Relaxed structures: Ge5SiC2

Biaxial strain was applied to Ge5SiC2 in the (0001) plane. Positive strain is tensile. Indices refer to the conventional cell of the ordered crystal (R3m). The atoms and the rest of the lattice relaxed, so that the only stress is the imposed one.

Ge5SiC2 (R3m), relaxed in PBE (VASP):
{"group": "R3m", "cell": {"a": 3.657, "c": 36.377}, "sites": [["C", "3a", 0, 0, 0.0562], ["C", "3a", 0, 0, 0.3177], ["Ge", "3a", 0, 0, 0.0009], ["Ge", "3a", 0, 0, 0.2624], ["Ge", "3a", 0, 0, 0.5662], ["Ge", "3a", 0, 0, 0.7389], ["Ge", "3a", 0, 0, 0.8074], ["Si", "3a", 0, 0, 0.5004]]}

Ge5SiC2 (R3m), relaxed in AM05 (SIESTA):
{"group": "R3m", "cell": {"a": 3.612, "c": 36.13}, "sites": [["C", "3a", 0, 0, 0.0561], ["C", "3a", 0, 0, 0.3178], ["Ge", "3a", 0, 0, 0.0008], ["Ge", "3a", 0, 0, 0.2626], ["Ge", "3a", 0, 0, 0.5661], ["Ge", "3a", 0, 0, 0.7389], ["Ge", "3a", 0, 0, 0.8072], ["Si", "3a", 0, 0, 0.5005]]}

Ge5SiC2 (R3m), -2% biaxial strain in the (0001) plane, relaxed in PBEsol (Quantum ESPRESSO):
{"group": "R3m", "cell": {"a": 3.509, "c": 36.295}, "sites": [["C", "3a", 0, 0, 0.0557], ["C", "3a", 0, 0, 0.3179], ["Ge", "3a", 0, 0, 0.001], ["Ge", "3a", 0, 0, 0.2633], ["Ge", "3a", 0, 0, 0.5657], ["Ge", "3a", 0, 0, 0.739], ["Ge", "3a", 0, 0, 0.8063], ["Si", "3a", 0, 0, 0.5011]]}

Ge5SiC2 (R3m), -2% biaxial strain in the (0001) plane, relaxed in PBE (VASP):
{"group": "R3m", "cell": {"a": 3.583, "c": 36.702}, "sites": [["C", "3a", 0, 0, 0.0558], ["C", "3a", 0, 0, 0.3178], ["Ge", "3a", 0, 0, 0.001], ["Ge", "3a", 0, 0, 0.2629], ["Ge", "3a", 0, 0, 0.5657], ["Ge", "3a", 0, 0, 0.7391], ["Ge", "3a", 0, 0, 0.8069], ["Si", "3a", 0, 0, 0.5008]]}

Ge5SiC2 (R3m), -2% biaxial strain in the (0001) plane, relaxed in AM05 (SIESTA):
{"group": "R3m", "cell": {"a": 3.54, "c": 36.449}, "sites": [["C", "3a", 0, 0, 0.6822], ["C", "3a", 0, 0, 0.9442], ["Ge", "3a", 0, 0, 0.1933], ["Ge", "3a", 0, 0, 0.2609], ["Ge", "3a", 0, 0, 0.4343], ["Ge", "3a", 0, 0, 0.7369], ["Ge", "3a", 0, 0, 0.9991], ["Si", "3a", 0, 0, 0.499]]}

Ge5SiC2 (R3m), -1% biaxial strain in the (0001) plane, relaxed in PBEsol (Quantum ESPRESSO):
{"group": "R3m", "cell": {"a": 3.544, "c": 36.085}, "sites": [["C", "3a", 0, 0, 0.0559], ["C", "3a", 0, 0, 0.3178], ["Ge", "3a", 0, 0, 0.0009], ["Ge", "3a", 0, 0, 0.2629], ["Ge", "3a", 0, 0, 0.5659], ["Ge", "3a", 0, 0, 0.7391], ["Ge", "3a", 0, 0, 0.8067], ["Si", "3a", 0, 0, 0.5008]]}

Ge5SiC2 (R3m), -1% biaxial strain in the (0001) plane, relaxed in PBE (VASP):
{"group": "R3m", "cell": {"a": 3.62, "c": 36.529}, "sites": [["C", "3a", 0, 0, 0.056], ["C", "3a", 0, 0, 0.3177], ["Ge", "3a", 0, 0, 0.0009], ["Ge", "3a", 0, 0, 0.2626], ["Ge", "3a", 0, 0, 0.566], ["Ge", "3a", 0, 0, 0.739], ["Ge", "3a", 0, 0, 0.8072], ["Si", "3a", 0, 0, 0.5006]]}

Ge5SiC2 (R3m), -1% biaxial strain in the (0001) plane, relaxed in AM05 (SIESTA):
{"group": "R3m", "cell": {"a": 3.576, "c": 36.291}, "sites": [["C", "3a", 0, 0, 0.0559], ["C", "3a", 0, 0, 0.3178], ["Ge", "3a", 0, 0, 0.0009], ["Ge", "3a", 0, 0, 0.2628], ["Ge", "3a", 0, 0, 0.5659], ["Ge", "3a", 0, 0, 0.739], ["Ge", "3a", 0, 0, 0.8069], ["Si", "3a", 0, 0, 0.5007]]}

Ge5SiC2 (R3m), +1% biaxial strain in the (0001) plane, relaxed in PBEsol (Quantum ESPRESSO):
{"group": "R3m", "cell": {"a": 3.616, "c": 35.776}, "sites": [["C", "3a", 0, 0, 0.0562], ["C", "3a", 0, 0, 0.3178], ["Ge", "3a", 0, 0, 0.0008], ["Ge", "3a", 0, 0, 0.2624], ["Ge", "3a", 0, 0, 0.5663], ["Ge", "3a", 0, 0, 0.7388], ["Ge", "3a", 0, 0, 0.8072], ["Si", "3a", 0, 0, 0.5004]]}

Ge5SiC2 (R3m), +1% biaxial strain in the (0001) plane, relaxed in PBE (VASP):
{"group": "R3m", "cell": {"a": 3.693, "c": 36.248}, "sites": [["C", "3a", 0, 0, 0.0563], ["C", "3a", 0, 0, 0.3176], ["Ge", "3a", 0, 0, 0.0008], ["Ge", "3a", 0, 0, 0.2622], ["Ge", "3a", 0, 0, 0.5663], ["Ge", "3a", 0, 0, 0.7389], ["Ge", "3a", 0, 0, 0.8077], ["Si", "3a", 0, 0, 0.5002]]}

Ge5SiC2 (R3m), +1% biaxial strain in the (0001) plane, relaxed in AM05 (SIESTA):
{"group": "R3m", "cell": {"a": 3.648, "c": 35.993}, "sites": [["C", "3a", 0, 0, 0.6823], ["C", "3a", 0, 0, 0.9437], ["Ge", "3a", 0, 0, 0.1926], ["Ge", "3a", 0, 0, 0.2612], ["Ge", "3a", 0, 0, 0.4337], ["Ge", "3a", 0, 0, 0.7376], ["Ge", "3a", 0, 0, 0.9992], ["Si", "3a", 0, 0, 0.4997]]}

Ge5SiC2 (R3m), +2% biaxial strain in the (0001) plane, relaxed in PBEsol (Quantum ESPRESSO):
{"group": "R3m", "cell": {"a": 3.652, "c": 35.638}, "sites": [["C", "3a", 0, 0, 0.6822], ["C", "3a", 0, 0, 0.9437], ["Ge", "3a", 0, 0, 0.1925], ["Ge", "3a", 0, 0, 0.2612], ["Ge", "3a", 0, 0, 0.4335], ["Ge", "3a", 0, 0, 0.7378], ["Ge", "3a", 0, 0, 0.9992], ["Si", "3a", 0, 0, 0.4998]]}

Ge5SiC2 (R3m), +2% biaxial strain in the (0001) plane, relaxed in PBE (VASP):
{"group": "R3m", "cell": {"a": 3.729, "c": 36.127}, "sites": [["C", "3a", 0, 0, 0.0564], ["C", "3a", 0, 0, 0.3176], ["Ge", "3a", 0, 0, 0.0008], ["Ge", "3a", 0, 0, 0.2619], ["Ge", "3a", 0, 0, 0.5664], ["Ge", "3a", 0, 0, 0.7389], ["Ge", "3a", 0, 0, 0.808], ["Si", "3a", 0, 0, 0.5]]}

Ge5SiC2 (R3m), +2% biaxial strain in the (0001) plane, relaxed in AM05 (SIESTA):
{"group": "R3m", "cell": {"a": 3.684, "c": 35.873}, "sites": [["C", "3a", 0, 0, 0.0564], ["C", "3a", 0, 0, 0.3177], ["Ge", "3a", 0, 0, 0.0007], ["Ge", "3a", 0, 0, 0.2621], ["Ge", "3a", 0, 0, 0.5665], ["Ge", "3a", 0, 0, 0.7388], ["Ge", "3a", 0, 0, 0.8077], ["Si", "3a", 0, 0, 0.5001]]}

Ge5SiC2 (R3m), +2% biaxial strain in the (0001) plane, other dimensions held, relaxed in PBEsol (Quantum ESPRESSO):
{"group": "R3m", "cell": {"a": 3.652, "c": 35.923}, "sites": [["C", "3a", 0, 0, 0.6824], ["C", "3a", 0, 0, 0.9438], ["Ge", "3a", 0, 0, 0.1925], ["Ge", "3a", 0, 0, 0.2612], ["Ge", "3a", 0, 0, 0.4335], ["Ge", "3a", 0, 0, 0.7377], ["Ge", "3a", 0, 0, 0.9992], ["Si", "3a", 0, 0, 0.4997]]}

Ge5SiC2 (R3m), +2% biaxial strain in the (0001) plane, other dimensions held, relaxed in PBE (VASP):
{"group": "R3m", "cell": {"a": 3.729, "c": 36.379}, "sites": [["C", "3a", 0, 0, 0.0562], ["C", "3a", 0, 0, 0.3175], ["Ge", "3a", 0, 0, 0.0008], ["Ge", "3a", 0, 0, 0.2621], ["Ge", "3a", 0, 0, 0.5665], ["Ge", "3a", 0, 0, 0.7389], ["Ge", "3a", 0, 0, 0.808], ["Si", "3a", 0, 0, 0.5001]]}

Ge5SiC2 (R3m), +2% biaxial strain in the (0001) plane, other dimensions held, relaxed in AM05 (SIESTA):
{"group": "R3m", "cell": {"a": 3.684, "c": 36.135}, "sites": [["C", "3a", 0, 0, 0.0562], ["C", "3a", 0, 0, 0.3176], ["Ge", "3a", 0, 0, 0.0008], ["Ge", "3a", 0, 0, 0.2623], ["Ge", "3a", 0, 0, 0.5665], ["Ge", "3a", 0, 0, 0.7388], ["Ge", "3a", 0, 0, 0.8077], ["Si", "3a", 0, 0, 0.5002]]}
